Computed properties of Ti4SnS5Se5 (P3m1)

Ti4SnS5Se5 was built from Hf4ZrS5Se5 (P3m1; itself made from HfSe2 by substitution) by replacing Hf by Ti, then replacing Zr by Sn.

How was it computed?
Structure relaxed by r2SCAN+rVV10 in our DFT code. Also run on that structure: MN15-L (VASP). Relaxed separately: rVV10 (our DFT code).

Computing times, on virtual CPUs of a shared AMD EPYC server
Method | k-points | One run
r2SCAN+rVV10 (our DFT code) | 11×11×1 | 48 s on 2 CPUs
rVV10 (our DFT code) | 11×11×1 | 43 s on 1 CPU
r2SCAN (our DFT code) | 11×11×1 | 56 s on 2 CPUs
MN15-L (VASP) | 11×11×1 | not given
HSE06 (our DFT code) | 10×10×1 | 68 s on 8 CPUs
One run is the wall time to compute the 15-atom cell from scratch, at fixed geometry with those k-points, plus any analysis of its bands, orbitals and charges, which differs between methods.

The formation energy's elemental references include the S8 molecule. MN15-L is a nonseparable meta-GGA of the Minnesota family, fitted mostly to molecules. The density of states is a broadened average over interpolated bands, and can be 20% or more from the value at the Fermi level itself.

Where are the atoms?
The crystal is trigonal, P3m1 (No. 156), with a = 3.539 Å, c = 29.799 Å. Its sites are S 1b (1/3, 2/3, 0.0500), 1c (2/3, 1/3, 0.3526), 1c (2/3, 1/3, 0.5440), 1b (1/3, 2/3, 0.4436), 1c (2/3, 1/3, 0.7539); Se 1c (2/3, 1/3, 0.1504), 1b (1/3, 2/3, 0.2526), 1b (1/3, 2/3, 0.6506), 1c (2/3, 1/3, 0.9536), 1b (1/3, 2/3, 0.8503); Sn 1a (0, 0, 0.5947); Ti 1a (0, 0, 0.0061), 1a (0, 0, 0.2016), 1a (0, 0, 0.3982), 1a (0, 0, 0.7978).

What does the calculation predict?
Property | Method and value
Formation energy (eV/atom) | r2SCAN+rVV10 gives −1.242, rVV10 gives −1.062
Volume per atom (Å³) | r2SCAN+rVV10 gives 21.55, rVV10 gives 21.97
Bulk modulus (GPa) | rVV10 gives 38
Density of states within 0.4 eV of E_F (states/eV per atom) | r2SCAN+rVV10 gives 0.26, rVV10 gives 0.36, MN15-L gives 0.21
Shear modulus (GPa) | rVV10 gives 21

It has no band gap in r2SCAN+rVV10, and the states at the Fermi level are mainly Ti d.

What is known of its stability?
At 0 K, r2SCAN+rVV10 finds no imaginary vibration at the zone centre.